Crystal record: SnPbSi4Ge6 (C222)

This crystal was built from SnSi2Ge3 (I-4m2; itself made from SiGe by substitution) by replacing 50% of the Sn by Pb in an ordered pattern.

We optimised the atoms and lattice with plane-wave PBEsol in GPAW, keeping the symmetry. For comparison we relaxed it with the machine-learned potential PET-OMAD-S.

Computing times, on virtual CPUs of a shared server
Method | k-points | One run
PBEsol (GPAW) | 5×5×5 | 2.6 min on 6 CPUs
PET-OMAD-S | n/a | under 1 s on 1 CPU
One run is the wall time to compute the 12-atom cell from scratch, at fixed geometry with those k-points, plus any analysis of its bands, orbitals and charges, which differs between methods.

The density of states is a broadened average over interpolated bands, and can be 20% or more from the value at the Fermi level itself.

Property | PBEsol | PET-OMAD-S
Formation energy (eV/atom) | 0.114 | 0.105
Volume per atom (Å³) | 23.92 | 23.85
Bulk modulus (GPa) | n/a | 63
Density of states within 0.4 eV of E_F (states/eV per atom) | 0.08 | n/a

It has no band gap in PBEsol.

At 0 K, PET-OMAD-S finds no imaginary vibration in a supercell of 48 atoms. In PBEsol it is unstable against its elements.

The crystal is orthorhombic (C222). Its primitive cell in extended XYZ format, in Å:
12
Lattice="-4.0616 4.0616 0 4.0611 4.0611 0 2.0305 2.0305 -8.7004" pbc="T T T"
Si 2.031 2.031 -2.986
Si 2.03 6.092 -3.002
Si 0 4.061 -5.698
Si 4.061 4.061 -5.715
Ge 0.003 6.059 -1.661
Ge -0.003 2.064 -1.661
Ge -2.04 4.071 -4.35
Ge 2.04 4.052 -4.35
Ge 0.033 6.089 -7.04
Ge 4.028 6.095 -7.04
Pb 0 0 0
Sn 0 4.061 0